Crystal record: Mg3MoW2Rh6 (Cmmm)

This crystal was built from MgWRh2 (P4/mmm) by replacing 33.3% of the W by Mo in an ordered pattern.

How was it computed?
Our DFT code relaxed the cell in r2SCAN, with our DFT code's soft PAW datasets, plane waves to 500 eV, Gaussian smearing of 0.1 eV. A copy was also relaxed with the hybrid HSE06 (our DFT code) and PBEsol (our DFT code).

Computing times, on virtual CPUs of a shared AMD EPYC server
Method | k-points | One run
r2SCAN (our DFT code) | 8×8×4 | 1.8 min on 1 CPU
r2SCAN (VASP) | 8×8×4 | not given
PBEsol (our DFT code) | 8×8×4 | 59 s on 1 CPU
r2SCAN+rVV10 (VASP) | 8×8×4 | not given
HSE06 (our DFT code) | 8×8×4 | 68 s on 8 CPUs
One run is the wall time to compute the 12-atom cell from scratch, at fixed geometry with those k-points, plus any analysis of its bands, orbitals and charges, which differs between methods.

HSE06 tends to make a metal's bands too wide and its moments too large, so a GGA is often nearer to measurement. The density of states is a broadened average over interpolated bands, and can be 20% or more from the value at the Fermi level itself.

Where are the atoms?
The crystal is orthorhombic (Cmmm). Its primitive cell in POSCAR format:
Mg3MoW2Rh6
1.0
-2.8695 0 2.8695
-5.7395 0 -2.87
0 -7.1619 0
Mg Rh Mo W
3 6 1 2
Direct
0 0 0
0.3331 0.3338 0
0.6669 0.6662 0
0.5 0 0.2516
0.8324 0.3353 0.2568
0.1676 0.6647 0.2568
0.5 0 0.7484
0.8324 0.3353 0.7432
0.1676 0.6647 0.7432
0 0 0.5
0.3383 0.3234 0.5
0.6617 0.6766 0.5

What is known of its stability?
At 0 K, r2SCAN finds no imaginary vibration at the zone centre, though the machine-learned potential SevenNet-l3i5 finds it unstable, with imaginary vibration at the zone centre (down to 31i cm⁻¹).

What does the calculation predict?
Property | Method and value
Formation energy (eV/atom) | r2SCAN gives −0.331, HSE06 gives −0.406, PBEsol gives −0.318
Volume per atom (Å³) | r2SCAN gives 14.74, HSE06 gives 14.57, PBEsol gives 14.61
Bulk modulus (GPa) | PBEsol gives 177
Density of states within 0.4 eV of E_F (states/eV per atom) | r2SCAN gives 0.57, HSE06 gives 0.46, PBEsol gives 0.60
Shear modulus (GPa) | PBEsol gives 100

It has no band gap in r2SCAN, and the states at the Fermi level are mainly Rh d and W d. It has none in HSE06 either.